Computed properties of RbMgAsBr3Cl3 (P1)

This crystal was built from RbMgBiCl6 (P312) by replacing Bi by As, then replacing 50% of the Cl by Br in an ordered pattern.

Method
We optimised the atoms and lattice with plane-wave HSE06 in our DFT code. We then ran G0W0@r2SCAN (VASP) on the result. For comparison we relaxed it with r2SCAN (our DFT code).

Computing times, on virtual CPUs of a shared AMD EPYC server
Method | k-points | One run
HSE06 (our DFT code) | 3×3×2 | 1.8 min on 1 CPU
r2SCAN (our DFT code) | 5×5×4 | 2.2 min on 1 CPU
r2SCAN+SOC (our DFT code) | 5×5×4 | 4.3 min on 2 CPUs
sX-LDA (VASP) | 3×3×2 | not given
G0W0@r2SCAN (VASP) | 3×3×2 | not given
evGW0@r2SCAN (VASP) | 2×2×2 | not given
One run is the wall time to compute the 9-atom cell from scratch, at fixed geometry with those k-points, plus any analysis of its bands, orbitals and charges, which differs between methods. Semilocal runs correct the energies, forces and stresses of HSE06 (our DFT code) and sX-LDA (VASP) for a coarse k-mesh, and a single run's time leaves them out.

The G0W0@r2SCAN k-mesh misses a band edge, which was reached by a step of 0.12 eV along the r2SCAN bands. The formation energy's elemental references include the Br2 molecule. The HSE06 k-mesh is coarse, which can put its gap about 0.05 eV off.

Structure
The crystal is triclinic (P1). Its primitive cell in extended XYZ format, in Å:
9
Lattice="6.6976 0.0077 0.0087 -3.3422 5.8213 0.0329 0.0097 0.0482 7.565" pbc="T T T"
Mg 3.41 1.957 3.728
Br -0.792 5.817 2.154
Br -2.056 3.78 5.317
Br 1.278 2.179 5.376
Cl -1.164 2.199 2.433
Cl 2.174 3.613 2.383
Cl 4.252 0.039 5.106
Rb 6.316 0.018 0.111
As 0.042 3.907 3.819

Stability
At 0 K, HSE06 finds no imaginary vibration at the zone centre.

Properties
Property | Method and value
Band gap (eV) | HSE06 gives 4.10, G0W0@r2SCAN gives 5.21, r2SCAN gives 3.51
Formation energy (eV/atom) | HSE06 gives −1.334, r2SCAN gives −1.457
Volume per atom (Å³) | HSE06 gives 32.79, r2SCAN gives 32.28
Harmonic-mean electron mass (m_e) | r2SCAN gives 1.357

In HSE06 the gap is nearly direct. The self-consistent evGW0@r2SCAN in the program VASP gives a band gap of 5.51 eV. LDA in the program VASP disagrees on the volume per atom, giving 29.50 Å³. The hybrid sX-LDA in the program VASP disagrees on the volume per atom, giving 29.73 Å³. Local-orbital PBEsol+D3(BJ) in the program SIESTA has no result, as its relaxation didn't settle in 14 steps.